Relaxed structures: YTl

In YTl, a fraction x of the Tl atoms was replaced by Ag. Every composition used one cell of 4 atoms with 2 of these sites, and the atoms and the lattice relaxed.

Y2TlAg (Fm-3m), relaxed in PBEsol (VASP):
{"group": "Fm-3m", "cell": {"a": 7.335}, "sites": [["Ag", "4a", 0, 0, 0], ["Tl", "4b", 0, 0, 0.5], ["Y", "8c", 0.25, 0.25, 0.25]]}

Y2TlAg (Fm-3m), relaxed in LDA (GPAW):
{"group": "Fm-3m", "cell": {"a": 7.24}, "sites": [["Ag", "4a", 0, 0, 0], ["Tl", "4b", 0, 0, 0.5], ["Y", "8c", 0.25, 0.25, 0.25]]}
